Magnetic moments of Fe4GeSi4 (P21/m)

The starting structure is that of Rh4Si5 (P21/m), with Rh replaced by Fe, and the Si on one of its sites replaced by Ge.

VASP relaxed the atoms and the lattice in PBE, with PBE PAW potentials (Si, Fe_pv, Ge_d), a 520 eV cutoff, Gaussian smearing of 0.1 eV and 5×8×2 k-points along the computed cell's own vectors. The spins are collinear and spin–orbit coupling is left out, so no moment has an orbital part. An atom's moment is the part within a sphere round it, so the atoms' moments needn't add up to the cell's. In a test, such moments on V to Ni lay typically 0.2 to 0.4 μB from measured ordered moments. In a test, a search of spin orders like the one below ended with antiparallel spins for three in four known antiferromagnets, and with parallel ones for seven in eight ferromagnets.

Computing times, on virtual CPUs of a shared Intel Xeon server
Method | k-points | Work | Runs | Total CPU time
PBE (VASP) | 5×8×2 | 1 cell of 18 atoms, relaxed | 8 | 8.8 h
A total includes any relaxation, mostly from another method's geometry, and further runs for band edges, spin states, other properties or references, whose cells and meshes can differ.

The PBE formation energy is against the pure elements, each relaxed by the same method, and has no fitted corrections. In a test on known compounds, such values lay typically 0.05 eV per atom from measured enthalpies, and over 0.18 in one case of ten. It doesn't show whether the crystal is stable against other compounds.

The crystal is monoclinic, P21/m (No. 11), with a = 5.797 Å, b = 3.240 Å, c = 12.350 Å, β = 100.2°. These and the sites are of the conventional cell, and the computed one has 18 atoms.

Element | Site | Position | Spin moment in PBE (μB)
Si | 2e | 0.5278, 1/4, 0.0775 | 0.01
Si | 2e | 0.9767, 1/4, 0.1357 | −0.01
Si | 2e | 0.3544, 1/4, 0.3696 | −0.05
Si | 2e | 0.0974, 1/4, 0.5774 | −0.05
Fe | 2e | 0.6896, 1/4, 0.4997 | 1.18
Fe | 2e | 0.0958, 3/4, 0.2745 | 1.08
Fe | 2e | 0.7472, 1/4, 0.2812 | 1.48
Fe | 2e | 0.2062, 3/4, 0.0483 | −0.84
Ge | 2e | 0.4604, 3/4, 0.2238 | −0.03

Property | Method and value
Net spin moment of the 18-atom cell | PBE gives 5.38 μB
Formation energy | PBE gives −0.249 eV/atom
Volume | PBE gives 12.68 Å³ per atom

In PBE the state given has antiparallel spins that don't cancel, and no gap or one of under 0.1 eV. Its spins started with sizes of 3 μB on Fe. The crystal was first relaxed from a start with parallel spins, and two other patterns of signs were then tried at that geometry. The lower lay 8 meV per atom of Fe below the first state, so it was relaxed in its turn and is the one given. The first had parallel spins, with a net moment of 7.47 μB for this cell. So small a difference leaves the true order open. The relaxation kept the symmetry of the atoms and their starting spins. Any distortions of under 0.02 Å were then averaged out.